Relaxed structures: NaLi2AgI4

The Li and Ag atoms of NaLi2AgI4 were arranged in different patterns on the sites that they share. All patterns used one cell of 16 atoms with 6 of these sites, and the atoms and the lattice relaxed.

NaLi2AgI4 (I-42m), relaxed in HSE06:
{"group": "I-42m", "cell": {"a": 6.64, "c": 13.244}, "sites": [["Ag", "2b", 0, 0, 0.5], ["I", "8i", 0.2378, 0.2378, 0.3639], ["Li", "4d", 0, 0.5, 0.25], ["Na", "2a", 0, 0, 0]]}

NaLi2AgI4 (started in I-42m), relaxed in r2SCAN+D3(BJ)-ATM:
{"group": "Fmm2", "cell": {"a": 9.284, "b": 9.285, "c": 13.118}, "sites": [["Ag", "4a", 0, 0, 0.5], ["I", "8c", 0, 0.2388, 0.6357], ["I", "8d", 0.2388, 0, 0.3643], ["Li", "8b", 0.25, 0.25, 0.25], ["Na", "4a", 0, 0, 0]]}

NaLi2AgI4 (I-4), relaxed in HSE06:
{"group": "I-4", "cell": {"a": 6.664, "c": 13.095}, "sites": [["Ag", "2d", 0, 0.5, 0.75], ["I", "8g", 0.2254, 0.2373, 0.3695], ["Li", "2b", 0, 0, 0.5], ["Li", "2c", 0, 0.5, 0.25], ["Na", "2a", 0, 0, 0]]}

NaLi2AgI4 (I-4), relaxed in PBEsol:
{"group": "I-4", "cell": {"a": 6.564, "c": 12.922}, "sites": [["Ag", "2c", 0, 0.5, 0.25], ["I", "8g", 0.2271, 0.234, 0.632], ["Li", "2b", 0, 0, 0.5], ["Li", "2d", 0, 0.5, 0.75], ["Na", "2a", 0, 0, 0]]}

NaLi2AgI4 (I-4), relaxed in r2SCAN:
{"group": "I-4", "cell": {"a": 6.651, "c": 13.051}, "sites": [["Ag", "2c", 0, 0.5, 0.25], ["I", "8g", 0.2272, 0.7626, 0.8696], ["Li", "2a", 0, 0, 0], ["Li", "2d", 0, 0.5, 0.75], ["Na", "2b", 0, 0, 0.5]]}

NaLi2AgI4 (I-4), relaxed in r2SCAN+D3(BJ)-ATM:
{"group": "I-4", "cell": {"a": 6.604, "c": 12.907}, "sites": [["Ag", "2c", 0, 0.5, 0.25], ["I", "8g", 0.2262, 0.2383, 0.6301], ["Li", "2b", 0, 0, 0.5], ["Li", "2d", 0, 0.5, 0.75], ["Na", "2a", 0, 0, 0]]}

NaLi2AgI4 (Ama2), relaxed in PBEsol:
{"group": "Ama2", "cell": {"a": 9.338, "b": 9.276, "c": 12.856}, "sites": [["Ag", "4a", 0, 0, 0.0008], ["I", "4b", 0.25, 0.0174, 0.1212], ["I", "4b", 0.25, 0.4793, 0.1138], ["I", "8c", 0.0199, 0.2472, 0.3815], ["Li", "4a", 0, 0, 0.5003], ["Li", "4b", 0.25, 0.253, 0.2497], ["Na", "4b", 0.25, 0.2439, 0.7512]]}

NaLi2AgI4 (Ama2), relaxed in r2SCAN:
{"group": "Ama2", "cell": {"a": 9.444, "b": 9.399, "c": 13.022}, "sites": [["Ag", "4a", 0, 0, 0.0002], ["I", "4b", 0.25, 0.015, 0.1234], ["I", "4b", 0.25, 0.4803, 0.1153], ["I", "8c", 0.0181, 0.2457, 0.38], ["Li", "4a", 0, 0, 0.5003], ["Li", "4b", 0.25, 0.2518, 0.2498], ["Na", "4b", 0.25, 0.2433, 0.751]]}

NaLi2AgI4 (Ama2), relaxed in r2SCAN+D3(BJ)-ATM:
{"group": "Ama2", "cell": {"a": 9.387, "b": 9.336, "c": 12.87}, "sites": [["Ag", "4a", 0, 0, 0.9995], ["I", "4b", 0.25, 0.0149, 0.1239], ["I", "4b", 0.25, 0.4804, 0.1155], ["I", "8c", 0.0182, 0.2445, 0.3796], ["Li", "4a", 0, 0, 0.501], ["Li", "4b", 0.25, 0.2519, 0.2497], ["Na", "4b", 0.25, 0.2432, 0.7513]]}

NaLi2AgI4 (Aem2), relaxed in r2SCAN:
{"group": "Aem2", "cell": {"a": 9.401, "b": 9.443, "c": 13.021}, "sites": [["Ag", "4b", 0.5, 0, 0.0018], ["I", "4c", 0.0163, 0.25, 0.3834], ["I", "4c", 0.4815, 0.25, 0.3779], ["I", "8d", 0.244, 0.0179, 0.1198], ["Li", "4a", 0, 0, 0.4978], ["Li", "4c", 0.2462, 0.25, 0.2501], ["Na", "4c", 0.2493, 0.25, 0.7493]]}

NaLi2AgI4 (Aem2), relaxed in r2SCAN+D3(BJ)-ATM:
{"group": "Aem2", "cell": {"a": 9.336, "b": 9.381, "c": 12.871}, "sites": [["Ag", "4b", 0.5, 0, 0.0019], ["I", "4c", 0.0168, 0.25, 0.3839], ["I", "4c", 0.4819, 0.25, 0.3767], ["I", "8d", 0.2431, 0.0181, 0.1202], ["Li", "4a", 0, 0, 0.4977], ["Li", "4c", 0.246, 0.25, 0.2501], ["Na", "4c", 0.2482, 0.25, 0.7492]]}
